Relaxed structures: Ag2AuGaF6

One point defect at a time was put into Ag2AuGaF6: F vacancy (1-fold site); Au-on-Ag antisite; Ag interstitial. The perfect cell has 30 atoms. Its lattice was held, and the atoms relaxed.

Ag2AuGaF6 (C2/m), relaxed in PBEsol:
{"group": "C2/m", "cell": {"a": 6.981, "b": 8.547, "c": 5.005, "beta": 111.05}, "sites": [["Ag", "4g", 0, 0.1661, 0], ["Au", "2c", 0, 0, 0.5], ["F", "4i", 0.1953, 0.5, 0.3001], ["F", "8j", 0.152, 0.343, 0.7494], ["Ga", "2d", 0, 0.5, 0.5]]}

A neutral Au-on-Ag antisite in Ag2AuGaF6 (C2/m), 30-atom cell, relaxed in PBEsol:
30
Lattice="-5.1224 0 -4.7378 -5.3488 4.2737 4.6016 5.3488 4.2737 -4.6016" pbc="T T T"
Au -0.709 4.284 -7.019
F 1.053 4.272 -6.057
F -3.616 2.928 -5.885
F -3.553 5.623 -5.896
Ag -1.632 2.784 -4.692
Au -1.632 5.549 -4.692
Ag -5.128 7.147 -4.728
F -3.171 1.348 -3.534
F 0.352 2.928 -3.499
F 0.289 5.623 -3.489
F -3.186 7.222 -3.539
F -4.317 4.272 -3.328
F 2.649 4.29 -3.245
Ga -2.566 0.002 -2.369
Ga -6.047 4.276 -2.414
Au -2.555 4.284 -2.366
Ga 0.929 4.26 -2.323
F -7.784 4.295 -1.506
F -0.791 4.29 -1.402
F -1.971 1.345 -1.194
F -5.427 2.948 -1.244
F -5.442 5.622 -1.249
F -1.952 7.207 -1.204
Ag -3.485 2.874 -0.055
Ag -3.48 5.7 -0.051
Ag -0.011 1.426 0.006
F -1.519 5.618 1.148
F -1.539 2.933 1.158
F -6.178 4.295 1.324
Au -4.42 4.29 2.278

A neutral Ag interstitial in Ag2AuGaF6 (C2/m), 30-atom cell, relaxed in PBEsol:
31
Lattice="-5.1224 0 -4.7378 -5.3488 4.2737 4.6016 5.3488 4.2737 -4.6016" pbc="T T T"
Au -0.636 4.319 -7.072
F 1.118 4.324 -6.09
F -3.187 2.928 -5.935
F -3.586 5.634 -5.793
Ag -5.084 1.689 -4.691
Ag -1.35 2.8 -4.669
Ag -1.746 5.501 -4.433
F -2.994 7.656 -3.809
F 0.597 2.895 -3.541
F -3.141 1.627 -3.435
F -4.649 3.702 -3.302
F 2.725 4.359 -3.272
F 0.267 5.544 -3.33
Ag -4.04 5.999 -2.815
Ga -2.503 0.241 -2.378
Ga -6.244 4.047 -2.373
Au -2.451 3.917 -2.234
Ga 1.059 4.227 -2.241
F -7.86 4.484 -1.445
F -1.946 7.268 -1.418
F -0.482 3.849 -1.219
F -5.474 5.328 -1.158
F -1.96 1.423 -1.066
F -5.793 2.709 -1.107
Ag -0.047 7.341 -0.19
Ag -3.243 5.617 -0.132
Ag -3.818 2.863 -0.008
F -1.393 5.553 1.198
F -2.006 2.82 1.295
F -6.166 4.651 1.289
Au -4.435 4.569 2.27
